Relaxed structures: EuTiO3Cl

Films of EuTiO3Cl were cut with (100) or (110) faces. Each has the bulk's composition, and bare surfaces. The in-plane lattice was held at the bulk's, and all atoms relaxed.

EuTiO3Cl (C2/m), spin-polarized, relaxed in PBEsol:
{"group": "C2/m", "cell": {"a": 9.725, "b": 3.882, "c": 10.017, "beta": 106.7}, "sites": [["Cl", "4i", 0.1118, 0, 0.9014], ["Eu", "4i", 0.2191, 0, 0.2019], ["O", "4i", 0.0776, 0.5, 0.6213], ["O", "4i", 0.1473, 0.5, 0.2573], ["O", "4i", 0.1672, 0, 0.4384], ["Ti", "4i", 0.1197, 0.5, 0.4347]]}

EuTiO3Cl (C2/m), spin-polarized, relaxed in r2SCAN:
{"group": "C2/m", "cell": {"a": 9.777, "b": 3.904, "c": 10.103, "beta": 106.62}, "sites": [["Cl", "4i", 0.1121, 0, 0.9017], ["Eu", "4i", 0.2208, 0, 0.2043], ["O", "4i", 0.0767, 0.5, 0.6206], ["O", "4i", 0.148, 0.5, 0.2589], ["O", "4i", 0.1679, 0, 0.4389], ["Ti", "4i", 0.1197, 0.5, 0.4342]]}

The (100) surface of EuTiO3Cl (C2/m), 9.3 Å film, spin-polarized, relaxed in PBEsol:
24
Lattice="3.8816 0 0 0 10.017 0 0 0 21.738" pbc="T T F"
O 0 6.401 6.545
Eu 1.941 7.175 6.979
O 1.941 4.955 7.404
Cl 1.941 9.781 7.404
Ti 0 4.671 7.653
O 0 2.875 7.798
O 0 4.776 9.429
Ti 0 2.698 9.63
O 0 0.852 9.728
Cl 1.941 7.267 9.72
O 1.941 2.584 10.079
Eu 1.941 0.056 10.268
Eu 0 5.769 11.47
O 0 3.241 11.659
O 1.941 4.973 12.01
Cl 0 8.574 12.018
Ti 1.941 3.127 12.108
O 1.941 1.049 12.309
O 1.941 2.95 13.94
Ti 1.941 1.154 14.085
O 0 0.87 14.334
Cl 0 6.061 14.334
Eu 0 8.667 14.759
O 1.941 9.441 15.193

The (100) surface of EuTiO3Cl (C2/m), 9.3 Å film, spin-polarized, relaxed in r2SCAN:
24
Lattice="3.9032 0 0 0 10.1034 0 0 0 21.738" pbc="T T F"
O 0 6.404 6.509
Eu 1.952 7.215 6.944
O 1.952 5.001 7.422
Cl 1.952 9.85 7.356
Ti 0 4.715 7.642
O 0 2.912 7.795
O 0 4.813 9.431
Ti 0 2.726 9.622
O 0 0.873 9.727
Cl 1.952 7.337 9.717
O 1.952 2.606 10.076
Eu 1.952 0.077 10.269
Eu 0 5.798 11.469
O 0 3.269 11.662
O 1.952 5.002 12.011
Cl 0 8.641 12.021
Ti 1.952 3.149 12.116
O 1.952 1.062 12.307
O 1.952 2.963 13.943
Ti 1.952 1.16 14.096
O 0 0.874 14.316
Cl 0 6.129 14.382
Eu 0 8.763 14.793
O 1.952 9.574 15.229

The (110) surface of EuTiO3Cl (C2/m), 10.7 Å film, spin-polarized, relaxed in PBEsol:
36
Lattice="5.2354 0 0 -2.5614 9.6536 0 0 0 22.9482" pbc="T T F"
Cl 1.059 8.844 6.373
O -0.571 3.827 6.88
Eu 3.71 1.745 7.146
O -1.296 6.595 7.089
O 2.194 3.304 7.375
Ti 3.31 5.07 7.639
O 1.555 5.559 8.176
Ti 0.681 3.796 8.285
O 0.069 1.991 8.542
Eu 0.18 7.272 8.602
O -0.894 4.976 9.151
Cl 2.689 0.538 9.473
Cl 2.781 8.22 9.878
O 1.077 3.682 10.299
Eu 0.013 1.39 10.652
O 0.236 6.609 10.766
Ti -0.463 4.915 11.117
O 3.858 3.075 11.187
Ti 2.219 3.543 11.831
O 3.133 5.383 11.761
O 1.52 1.849 12.182
Eu 1.743 7.068 12.297
O 0.679 4.776 12.649
Cl 4.21 0.238 13.07
Cl -0.934 7.919 13.475
O 2.649 3.482 13.797
Eu 1.576 1.186 14.346
O 1.687 6.467 14.407
Ti 1.074 4.661 14.663
O 0.2 2.899 14.772
Ti 3.681 3.388 15.309
O -0.438 5.154 15.574
Eu 3.281 6.712 15.802
O 3.052 1.863 15.859
O 2.326 4.631 16.068
Cl -1.864 9.267 16.575

The (110) surface of EuTiO3Cl (C2/m), 10.7 Å film, spin-polarized, relaxed in r2SCAN:
36
Lattice="5.264 -0.0017 0 -2.5784 9.7416 0 0 0 22.9482" pbc="T T F"
Cl 1.068 8.958 6.311
O -0.562 3.87 6.863
Eu 3.757 1.786 7.099
O -1.297 6.65 7.089
O 2.225 3.332 7.377
Ti 3.337 5.117 7.629
O 1.577 5.599 8.152
Ti 0.701 3.825 8.277
O 0.073 2.025 8.517
Eu 0.204 7.321 8.576
O -0.886 5.013 9.136
Cl 2.707 0.554 9.437
Cl 2.786 8.291 9.863
O 1.081 3.719 10.294
Eu -0.002 1.424 10.65
O 0.231 6.661 10.774
Ti -0.467 4.974 11.117
O 3.876 3.108 11.193
Ti 2.23 3.56 11.832
O 3.151 5.424 11.756
O 1.532 1.873 12.174
Eu 1.764 7.11 12.298
O 0.682 4.815 12.654
Cl 4.241 0.242 13.085
Cl -0.944 7.979 13.511
O 2.648 3.521 13.812
Eu 1.559 1.213 14.372
O 1.69 6.508 14.431
Ti 1.062 4.709 14.671
O 0.186 2.935 14.796
Ti 3.69 3.415 15.319
O -0.463 5.202 15.571
Eu 3.269 6.747 15.849
O 3.059 1.884 15.859
O 2.325 4.664 16.086
Cl -1.884 9.317 16.637
